Trigonal GaSnO2 from first principles

GaSnO2 was derived from InSnO2 (R-3m) by replacing In by Ga.

How was it computed?
The geometry is from r2SCAN (our DFT code, 500 eV cutoff) under symmetry constraints. Values from PBEsol (our DFT code) follow a separate relaxation.

Computing times, on virtual CPUs of a shared AMD EPYC server
Method | k-points | One run
r2SCAN (our DFT code) | 13×13×13 | 40 s on 1 CPU
PBEsol (our DFT code) | 13×13×13 | 25 s on 1 CPU
rSCAN (GPAW) | 13×13×13 | not given
HSE06 (our DFT code) | 11×11×11 | 33 s on 6 CPUs
HISS+SOC (our DFT code) | 11×11×11 | 1.6 min on 16 CPUs
RPA@r2SCAN (VASP) | n/a | not given
One run is the wall time to compute the 4-atom cell from scratch, at fixed geometry with those k-points, plus any analysis of its bands, orbitals and charges, which differs between methods. The RPA's time for a cell covers about twenty starts of its program, on the primitive cell and several k-meshes, which count as one run.

The plasma energy is the unscreened one, from the bands' slopes on the Fermi surface, which was sampled on a fine grid of its own, and not on the k-mesh. It is not the plasmon's energy, which is shifted by transitions between bands. Among metals that have been measured, Drude fits to optical data mostly come within 10% of such values for simple and noble metals. They are up to about 40% lower for transition metals and their compounds, and lower still for strongly correlated ones. The mean over directions is a root mean square, and can be far from the value in any one direction: here the values in the basal plane and along c differ by a factor of up to 5.0. In so anisotropic a metal, the value for the direction that conducts least is rough, and can be off twofold or more. The resistivity is only the part that phonons cause in a perfect, ordered crystal, by the Boltzmann equation with harmonic phonons and no thermal expansion. In tests, half of 74 compounds measured 1.1 to 2 times r2SCAN's value, or 1.2 to 2.1 times PBEsol's, in part from their defects. A quarter measured more, carbides often several times as much, and a few about a third less than was computed. Oxides are less sure: in IrO₂, both functionals give only about a quarter of a clean crystal's value. The mean over directions is the inverse of the mean conductivity, and is near a polycrystal's value.

Where are the atoms?
data_GaSnO2
_symmetry_space_group_name_H-M 'R-3m'
_symmetry_Int_Tables_number 166
_cell_length_a 3.046
_cell_length_b 3.046
_cell_length_c 19.804
_cell_angle_alpha 90
_cell_angle_beta 90
_cell_angle_gamma 120
loop_
_atom_site_label
_atom_site_fract_x
_atom_site_fract_y
_atom_site_fract_z
O1 0 0 0.3836
Ga1 0 0 0
Sn1 0 0 0.5

What does the calculation predict?
Property | Method and value
Formation energy (eV/atom) | r2SCAN gives −1.528, PBEsol gives −1.476
Volume per atom (Å³) | r2SCAN gives 13.26, PBEsol gives 13.29
Resistivity from phonons at 300 K (mean over directions), in μΩ cm | r2SCAN gives 7.81, PBEsol gives 7.43
Drude plasma energy (mean over directions), in eV | r2SCAN gives 6.66, PBEsol gives 6.38

It has no band gap in r2SCAN, and the states at the Fermi level are mainly Sn p and Sn s. It has none in HSE06 or HISS+SOC either.

What is known of its stability?
At 0 K, r2SCAN finds no imaginary vibration in a supercell of 500 atoms. The RPA's numerical error is about 5 meV per atom in a crystal with a clear gap and 15 in one without, or at times three times that, so it doesn't resolve smaller differences. In RPA@r2SCAN (VASP), at the r2SCAN geometry, this crystal's formation energy from the elements is −1.568 eV/atom.